Relaxed structures: Ba2MgUO6

Biaxial strain was applied to Ba2MgUO6 in the (111) plane. Positive strain is tensile. The atoms and the rest of the lattice relaxed, so that the only stress is the imposed one.

Ba2MgUO6 (Fm-3m), relaxed in r2SCAN:
{"group": "Fm-3m", "cell": {"a": 8.391}, "sites": [["Ba", "8c", 0.25, 0.25, 0.25], ["Mg", "4a", 0, 0, 0], ["O", "24e", 0, 0, 0.2518], ["U", "4b", 0, 0, 0.5]]}

Ba2MgUO6 (Fm-3m), relaxed in r2SCAN+SOC:
{"group": "Fm-3m", "cell": {"a": 8.384}, "sites": [["Ba", "8c", 0.25, 0.25, 0.25], ["Mg", "4a", 0, 0, 0], ["O", "24e", 0, 0, 0.2521], ["U", "4b", 0, 0, 0.5]]}

Ba2MgUO6 (Fm-3m), +1% biaxial strain in the (111) plane, relaxed in r2SCAN:
{"group": "R-3m", "cell": {"a": 5.993, "c": 14.44}, "sites": [["Ba", "6c", 0, 0, 0.2492], ["Mg", "3a", 0, 0, 0], ["O", "18h", 0.0034, 0.5017, 0.2493], ["U", "3b", 0, 0, 0.5]]}

Ba2MgUO6 (Fm-3m), +1% biaxial strain in the (111) plane, relaxed in PBEsol:
{"group": "R-3m", "cell": {"a": 5.959, "c": 14.351}, "sites": [["Ba", "6c", 0, 0, 0.2491], ["Mg", "3a", 0, 0, 0], ["O", "18h", 0.0029, 0.5015, 0.2494], ["U", "3b", 0, 0, 0.5]]}

Ba2MgUO6 (Fm-3m), +1% biaxial strain in the (111) plane, relaxed in r2SCAN+SOC:
{"group": "R-3m", "cell": {"a": 5.988, "c": 14.429}, "sites": [["Ba", "6c", 0, 0, 0.2492], ["Mg", "3a", 0, 0, 0], ["O", "18h", 0.0038, 0.5019, 0.2492], ["U", "3b", 0, 0, 0.5]]}

Ba2MgUO6 (Fm-3m), +2% biaxial strain in the (111) plane, relaxed in r2SCAN:
{"group": "R-3m", "cell": {"a": 6.052, "c": 14.352}, "sites": [["Ba", "6c", 0, 0, 0.2484], ["Mg", "3a", 0, 0, 0], ["O", "18h", 0.0045, 0.5022, 0.2492], ["U", "3b", 0, 0, 0.5]]}

Ba2MgUO6 (Fm-3m), +2% biaxial strain in the (111) plane, relaxed in PBEsol:
{"group": "R-3m", "cell": {"a": 6.018, "c": 14.257}, "sites": [["Ba", "6c", 0, 0, 0.2483], ["Mg", "3a", 0, 0, 0], ["O", "18h", 0.004, 0.502, 0.2493], ["U", "3b", 0, 0, 0.5]]}

Ba2MgUO6 (Fm-3m), +2% biaxial strain in the (111) plane, relaxed in r2SCAN+SOC:
{"group": "R-3m", "cell": {"a": 6.047, "c": 14.341}, "sites": [["Ba", "6c", 0, 0, 0.2484], ["Mg", "3a", 0, 0, 0], ["O", "18h", 0.0049, 0.5025, 0.2491], ["U", "3b", 0, 0, 0.5]]}

Ba2MgUO6 (Fm-3m), +3% biaxial strain in the (111) plane, relaxed in r2SCAN:
{"group": "R-3m", "cell": {"a": 6.111, "c": 14.269}, "sites": [["Ba", "6c", 0, 0, 0.2477], ["Mg", "3a", 0, 0, 0], ["O", "18h", 0.0056, 0.5028, 0.2491], ["U", "3b", 0, 0, 0.5]]}

Ba2MgUO6 (Fm-3m), +3% biaxial strain in the (111) plane, relaxed in PBEsol:
{"group": "R-3m", "cell": {"a": 6.077, "c": 14.168}, "sites": [["Ba", "6c", 0, 0, 0.2476], ["Mg", "3a", 0, 0, 0], ["O", "18h", 0.0051, 0.5026, 0.2493], ["U", "3b", 0, 0, 0.5]]}

Ba2MgUO6 (Fm-3m), +3% biaxial strain in the (111) plane, relaxed in r2SCAN+SOC:
{"group": "R-3m", "cell": {"a": 6.106, "c": 14.26}, "sites": [["Ba", "6c", 0, 0, 0.2478], ["Mg", "3a", 0, 0, 0], ["O", "18h", 0.0061, 0.503, 0.2491], ["U", "3b", 0, 0, 0.5]]}

Ba2MgUO6 (Fm-3m), +3% biaxial strain in the (111) plane, other dimensions held, relaxed in r2SCAN:
{"group": "R-3m", "cell": {"a": 6.111, "c": 14.533}, "sites": [["Ba", "6c", 0, 0, 0.2486], ["Mg", "3a", 0, 0, 0], ["O", "18h", 0.0065, 0.5032, 0.2487], ["U", "3b", 0, 0, 0.5]]}

Ba2MgUO6 (Fm-3m), +3% biaxial strain in the (111) plane, other dimensions held, relaxed in PBEsol:
{"group": "R-3m", "cell": {"a": 6.077, "c": 14.452}, "sites": [["Ba", "6c", 0, 0, 0.2485], ["Mg", "3a", 0, 0, 0], ["O", "18h", 0.006, 0.503, 0.2488], ["U", "3b", 0, 0, 0.5]]}

Ba2MgUO6 (Fm-3m), +3% biaxial strain in the (111) plane, other dimensions held, relaxed in r2SCAN+SOC:
{"group": "R-3m", "cell": {"a": 6.106, "c": 14.521}, "sites": [["Ba", "6c", 0, 0, 0.2486], ["Mg", "3a", 0, 0, 0], ["O", "18h", 0.0069, 0.5035, 0.2486], ["U", "3b", 0, 0, 0.5]]}
